Relaxed structures: TiPt8

The amount of Au in TiPt8 was varied, by putting it in place of one Ti atom in cells of 72 and 45 atoms. In each cell the atoms and the lattice relaxed.

TiPt8 (I4/mmm), relaxed in r2SCAN+SOC:
{"group": "I4/mmm", "cell": {"a": 8.349, "c": 3.909}, "sites": [["Pt", "8h", 0.162, 0.162, 0.5], ["Pt", "8i", 0, 0.3291, 0], ["Ti", "2a", 0, 0, 0]]}

Au substituting for Ti in TiPt8 (I4/mmm), 12.5% Au, relaxed in r2SCAN:
{"group": "I4/mmm", "cell": {"a": 11.814, "c": 15.685}, "sites": [["Au", "2a", 0, 0, 0], ["Pt", "8h", 0.1647, 0.1647, 0.5], ["Pt", "8h", 0.1673, 0.1673, 0], ["Pt", "8i", 0, 0.337, 0], ["Pt", "8j", 0, 0.3387, 0.5], ["Pt", "16m", 0.1648, 0.1648, 0.2507], ["Pt", "16n", 0, 0.1616, 0.3753], ["Pt", "16n", 0, 0.1647, 0.1279], ["Pt", "16n", 0, 0.3385, 0.2499], ["Pt", "32o", 0.1638, 0.3354, 0.3749], ["Ti", "2b", 0, 0, 0.5], ["Ti", "4e", 0, 0, 0.2493], ["Ti", "8g", 0, 0.5, 0.1249]]}

Au substituting for Ti in TiPt8 (I4/mmm), 12.5% Au, relaxed in PBEsol:
{"group": "I4/mmm", "cell": {"a": 11.741, "c": 15.609}, "sites": [["Au", "2a", 0, 0, 0], ["Pt", "8h", 0.1648, 0.1648, 0.5], ["Pt", "8h", 0.1672, 0.1672, 0], ["Pt", "8i", 0, 0.337, 0], ["Pt", "8j", 0, 0.3382, 0.5], ["Pt", "16m", 0.1649, 0.1649, 0.2506], ["Pt", "16n", 0, 0.1619, 0.3752], ["Pt", "16n", 0, 0.165, 0.1277], ["Pt", "16n", 0, 0.3381, 0.2498], ["Pt", "32o", 0.164, 0.3352, 0.3749], ["Ti", "2b", 0, 0, 0.5], ["Ti", "4e", 0, 0, 0.2494], ["Ti", "8g", 0, 0.5, 0.1249]]}

Au substituting for Ti in TiPt8 (I4/mmm), 20% Au, relaxed in r2SCAN:
{"group": "I4/mmm", "cell": {"a": 8.342, "c": 19.7}, "sites": [["Au", "2a", 0, 0, 0], ["Pt", "8h", 0.1625, 0.1625, 0.5], ["Pt", "8i", 0, 0.3347, 0], ["Pt", "16m", 0.1616, 0.1616, 0.3], ["Pt", "16m", 0.1646, 0.1646, 0.1024], ["Pt", "16n", 0, 0.328, 0.3996], ["Pt", "16n", 0, 0.3293, 0.2006], ["Ti", "4e", 0, 0, 0.1997], ["Ti", "4e", 0, 0, 0.4003]]}

Au substituting for Ti in TiPt8 (I4/mmm), 20% Au, relaxed in PBEsol:
{"group": "I4/mmm", "cell": {"a": 8.294, "c": 19.591}, "sites": [["Au", "2a", 0, 0, 0], ["Pt", "8h", 0.1627, 0.1627, 0.5], ["Pt", "8i", 0, 0.3345, 0], ["Pt", "16m", 0.1619, 0.1619, 0.3], ["Pt", "16m", 0.1649, 0.1649, 0.1022], ["Pt", "16n", 0, 0.3284, 0.3996], ["Pt", "16n", 0, 0.3295, 0.2005], ["Ti", "4e", 0, 0, 0.1998], ["Ti", "4e", 0, 0, 0.4003]]}

Au substituting for Ti in TiPt8 (I4/mmm), 20% Au, relaxed in r2SCAN+SOC:
{"group": "I4/mmm", "cell": {"a": 8.348, "c": 19.658}, "sites": [["Au", "2a", 0, 0, 0], ["Pt", "8h", 0.1627, 0.1627, 0.5], ["Pt", "8i", 0, 0.3346, 0], ["Pt", "16m", 0.1618, 0.1618, 0.3], ["Pt", "16m", 0.1649, 0.1649, 0.1023], ["Pt", "16n", 0, 0.3282, 0.3996], ["Pt", "16n", 0, 0.3294, 0.2006], ["Ti", "4e", 0, 0, 0.1997], ["Ti", "4e", 0, 0, 0.4002]]}

Au substituting for Ti in TiPt8 (I4/mmm), 20% Au, relaxed in HSE06:
{"group": "I4/mmm", "cell": {"a": 8.318, "c": 19.622}, "sites": [["Au", "2a", 0, 0, 0], ["Pt", "8h", 0.1624, 0.1624, 0.5], ["Pt", "8i", 0, 0.3348, 0], ["Pt", "16m", 0.1612, 0.1612, 0.2997], ["Pt", "16m", 0.1644, 0.1644, 0.1026], ["Pt", "16n", 0, 0.3281, 0.3993], ["Pt", "16n", 0, 0.3294, 0.2007], ["Ti", "4e", 0, 0, 0.1995], ["Ti", "4e", 0, 0, 0.4002]]}

Au substituting for Ti in TiPt8 (I4/mmm), 20% Au, relaxed in HSE12s:
{"group": "I4/mmm", "cell": {"a": 8.305, "c": 19.575}, "sites": [["Au", "2a", 0, 0, 0], ["Pt", "8h", 0.1622, 0.1622, 0.5], ["Pt", "8i", 0, 0.3348, 0], ["Pt", "16m", 0.161, 0.161, 0.2996], ["Pt", "16m", 0.1643, 0.1643, 0.1027], ["Pt", "16n", 0, 0.3279, 0.3993], ["Pt", "16n", 0, 0.3293, 0.2007], ["Ti", "4e", 0, 0, 0.1994], ["Ti", "4e", 0, 0, 0.4002]]}
